Relaxed structures: CdO

The amount of As in CdO was varied, by putting it in place of one O atom in cells of 54, 32 and 16 atoms. In each cell the atoms and the lattice relaxed.

CdO (Fm-3m), relaxed in WC (SIESTA):
{"group": "Fm-3m", "cell": {"a": 4.703}, "sites": [["Cd", "4a", 0, 0, 0], ["O", "4b", 0, 0, 0.5]]}

As substituting for O in CdO (Fm-3m), 3.7% As, relaxed in r2SCAN (our DFT code):
{"group": "Fm-3m", "cell": {"a": 14.24}, "sites": [["As", "4b", 0, 0, 0.5], ["Cd", "4a", 0, 0, 0], ["Cd", "24e", 0, 0, 0.3202], ["Cd", "32f", 0.1667, 0.1667, 0.3333], ["Cd", "48h", 0, 0.1674, 0.1674], ["O", "24e", 0, 0, 0.1639], ["O", "32f", 0.1664, 0.1664, 0.1664], ["O", "48i", 0, 0.1696, 0.3304]]}

As substituting for O in CdO (Fm-3m), 3.7% As, relaxed in PBEsol (our DFT code):
{"group": "Fm-3m", "cell": {"a": 14.189}, "sites": [["As", "4b", 0, 0, 0.5], ["Cd", "4a", 0, 0, 0], ["Cd", "24e", 0, 0, 0.3198], ["Cd", "32f", 0.1667, 0.1667, 0.3333], ["Cd", "48h", 0, 0.1674, 0.1674], ["O", "24e", 0, 0, 0.1636], ["O", "32f", 0.1664, 0.1664, 0.1664], ["O", "48i", 0, 0.1693, 0.3307]]}

As substituting for O in CdO (Fm-3m), 3.7% As, relaxed in HSE06 (our DFT code):
{"group": "Fm-3m", "cell": {"a": 14.243}, "sites": [["As", "4b", 0, 0, 0.5], ["Cd", "4a", 0, 0, 0], ["Cd", "24e", 0, 0, 0.3201], ["Cd", "32f", 0.1666, 0.1666, 0.3334], ["Cd", "48h", 0, 0.1675, 0.1675], ["O", "24e", 0, 0, 0.1642], ["O", "32f", 0.1665, 0.1665, 0.1665], ["O", "48i", 0, 0.1697, 0.3303]]}

As substituting for O in CdO (Fm-3m), 6.25% As, relaxed in r2SCAN (our DFT code):
{"group": "Im-3m", "cell": {"a": 9.55}, "sites": [["As", "2a", 0, 0, 0], ["Cd", "8c", 0.25, 0.25, 0.25], ["Cd", "12d", 0, 0.25, 0.5], ["Cd", "12e", 0, 0, 0.2685], ["O", "6b", 0, 0, 0.5], ["O", "24h", 0, 0.2556, 0.2556]]}

As substituting for O in CdO (Fm-3m), 6.25% As, relaxed in PBEsol (our DFT code):
{"group": "Im-3m", "cell": {"a": 9.514}, "sites": [["As", "2a", 0, 0, 0], ["Cd", "8c", 0.25, 0.25, 0.25], ["Cd", "12d", 0, 0.25, 0.5], ["Cd", "12e", 0, 0, 0.2686], ["O", "6b", 0, 0, 0.5], ["O", "24h", 0, 0.2553, 0.2553]]}

As substituting for O in CdO (Fm-3m), 6.25% As, relaxed in HSE06 (our DFT code):
{"group": "Im-3m", "cell": {"a": 9.553}, "sites": [["As", "2a", 0, 0, 0], ["Cd", "8c", 0.25, 0.25, 0.25], ["Cd", "12d", 0, 0.25, 0.5], ["Cd", "12e", 0, 0, 0.2688], ["O", "6b", 0, 0, 0.5], ["O", "24h", 0, 0.2557, 0.2557]]}

As substituting for O in CdO (Fm-3m), 12.5% As, relaxed in r2SCAN (our DFT code):
{"group": "Fm-3m", "cell": {"a": 9.684}, "sites": [["As", "4b", 0, 0, 0.5], ["Cd", "8c", 0.25, 0.25, 0.25], ["Cd", "24e", 0, 0, 0.2374], ["O", "4a", 0, 0, 0], ["O", "24d", 0, 0.25, 0.25]]}

As substituting for O in CdO (Fm-3m), 12.5% As, relaxed in PBEsol (our DFT code):
{"group": "Fm-3m", "cell": {"a": 9.644}, "sites": [["As", "4b", 0, 0, 0.5], ["Cd", "8c", 0.25, 0.25, 0.25], ["Cd", "24e", 0, 0, 0.2373], ["O", "4a", 0, 0, 0], ["O", "24d", 0, 0.25, 0.25]]}

As substituting for O in CdO (Fm-3m), 12.5% As, relaxed in SCAN (VASP):
{"group": "Fm-3m", "cell": {"a": 9.686}, "sites": [["As", "4b", 0, 0, 0.5], ["Cd", "8c", 0.25, 0.25, 0.25], ["Cd", "24e", 0, 0, 0.2379], ["O", "4a", 0, 0, 0], ["O", "24d", 0, 0.25, 0.25]]}

As substituting for O in CdO (Fm-3m), 12.5% As, relaxed in HSE06 (our DFT code):
{"group": "Fm-3m", "cell": {"a": 9.689}, "sites": [["As", "4b", 0, 0, 0.5], ["Cd", "8c", 0.25, 0.25, 0.25], ["Cd", "24e", 0, 0, 0.2375], ["O", "4a", 0, 0, 0], ["O", "24d", 0, 0.25, 0.25]]}

As substituting for O in CdO (Fm-3m), 12.5% As, relaxed in WC (SIESTA):
{"group": "Fm-3m", "cell": {"a": 9.67}, "sites": [["As", "4b", 0, 0, 0.5], ["Cd", "8c", 0.25, 0.25, 0.25], ["Cd", "24e", 0, 0, 0.2373], ["O", "4a", 0, 0, 0], ["O", "24d", 0, 0.25, 0.25]]}
